Relaxed structures: Li2O

Films of Li2O with (111) faces were cut to different thicknesses. Each has the bulk's composition, and bare surfaces. The in-plane lattice was held at the bulk's, and all atoms relaxed.

Li2O (Fm-3m), relaxed in PBE+D3(BJ) (GPAW):
{"group": "Fm-3m", "cell": {"a": 4.582}, "sites": [["Li", "8c", 0.25, 0.25, 0.25], ["O", "4a", 0, 0, 0]]}

The (111) surface of Li2O (Fm-3m), 7.9 Å film, relaxed in PBEsol (ABINIT):
9
Lattice="3.2364 0 0 -1.6182 2.8028 0 0 0 19.6138" pbc="T T F"
Li 0 0 6.535
O 1.618 0.934 7.155
Li 0 1.869 7.824
Li 1.618 0.934 9.147
O 0 1.869 9.807
Li 0 0 10.467
Li 0 1.869 11.789
O 0 0 12.459
Li 1.618 0.934 13.079

The (111) surface of Li2O (Fm-3m), 7.9 Å film, relaxed in PBE+D3(BJ) (GPAW):
9
Lattice="3.2397 0 0 -1.6198 2.8056 0 0 0 19.6138" pbc="T T F"
Li 0 0 6.497
O 1.62 0.935 7.123
Li 0 1.87 7.809
Li 1.62 0.935 9.14
O 0 1.87 9.807
Li 0 0 10.473
Li 0 1.87 11.805
O 0 0 12.491
Li 1.62 0.935 13.117

The (111) surface of Li2O (Fm-3m), 10.6 Å film, relaxed in PBEsol (ABINIT):
12
Lattice="3.2364 0 0 -1.6182 2.8028 0 0 0 22.2594" pbc="T T F"
Li 0 0 6.536
O 1.618 0.934 7.157
Li 0 1.869 7.826
Li 1.618 0.934 9.148
O 0 1.869 9.809
Li 0 0 10.469
Li 0 1.869 11.791
O 0 0 12.451
Li 1.618 0.934 13.111
Li 0 0 14.433
O 1.618 0.934 15.103
Li 0 1.869 15.723

The (111) surface of Li2O (Fm-3m), 10.6 Å film, relaxed in PBE+D3(BJ) (GPAW):
12
Lattice="3.2397 0 0 -1.6198 2.8056 0 0 0 22.2594" pbc="T T F"
Li 0 0 6.495
O 1.62 0.935 7.121
Li 0 1.87 7.807
Li 1.62 0.935 9.138
O 0 1.87 9.802
Li 0 0 10.468
Li 0 1.87 11.792
O 0 0 12.457
Li 1.62 0.935 13.121
Li 0 0 14.452
O 1.62 0.935 15.138
Li 0 1.87 15.764

The (111) surface of Li2O (Fm-3m), 13.2 Å film, relaxed in PBEsol (ABINIT):
15
Lattice="3.2364 0 0 -1.6182 2.8028 0 0 0 24.9049" pbc="T T F"
Li 0 0 6.538
O 1.618 0.934 7.159
Li 0 1.869 7.828
Li 1.618 0.934 9.15
O 0 1.869 9.811
Li 0 0 10.471
Li 0 1.869 11.792
O 0 0 12.452
Li 1.618 0.934 13.113
Li 0 0 14.434
O 1.618 0.934 15.094
Li 0 1.869 15.755
Li 1.618 0.934 17.077
O 0 1.869 17.746
Li 0 0 18.367

The (111) surface of Li2O (Fm-3m), 13.2 Å film, relaxed in PBE+D3(BJ) (GPAW):
15
Lattice="3.2397 0 0 -1.6198 2.8056 0 0 0 24.9049" pbc="T T F"
Li 0 0 6.495
O 1.62 0.935 7.12
Li 0 1.87 7.806
Li 1.62 0.935 9.137
O 0 1.87 9.801
Li 0 0 10.466
Li 0 1.87 11.79
O 0 0 12.452
Li 1.62 0.935 13.115
Li 0 0 14.439
O 1.62 0.935 15.104
Li 0 1.87 15.768
Li 1.62 0.935 17.099
O 0 1.87 17.785
Li 0 0 18.41

The (111) surface of Li2O (Fm-3m), 15.9 Å film, relaxed in PBEsol (ABINIT):
18
Lattice="3.2364 0 0 -1.6182 2.8028 0 0 0 27.5504" pbc="T T F"
Li 0 0 6.539
O 1.618 0.934 7.159
Li 0 1.869 7.829
Li 1.618 0.934 9.151
O 0 1.869 9.812
Li 0 0 10.472
Li 0 1.869 11.793
O 0 0 12.454
Li 1.618 0.934 13.115
Li 0 0 14.436
O 1.618 0.934 15.096
Li 0 1.869 15.757
Li 1.618 0.934 17.079
O 0 1.869 17.739
Li 0 0 18.4
Li 0 1.869 19.722
O 0 0 20.391
Li 1.618 0.934 21.012

The (111) surface of Li2O (Fm-3m), 15.9 Å film, relaxed in PBE+D3(BJ) (GPAW):
18
Lattice="3.2397 0 0 -1.6198 2.8056 0 0 0 27.5504" pbc="T T F"
Li 0 0 6.494
O 1.62 0.935 7.12
Li 0 1.87 7.806
Li 1.62 0.935 9.136
O 0 1.87 9.8
Li 0 0 10.465
Li 0 1.87 11.789
O 0 0 12.451
Li 1.62 0.935 13.113
Li 0 0 14.437
O 1.62 0.935 15.099
Li 0 1.87 15.762
Li 1.62 0.935 17.086
O 0 1.87 17.75
Li 0 0 18.414
Li 0 1.87 19.745
O 0 0 20.43
Li 1.62 0.935 21.056
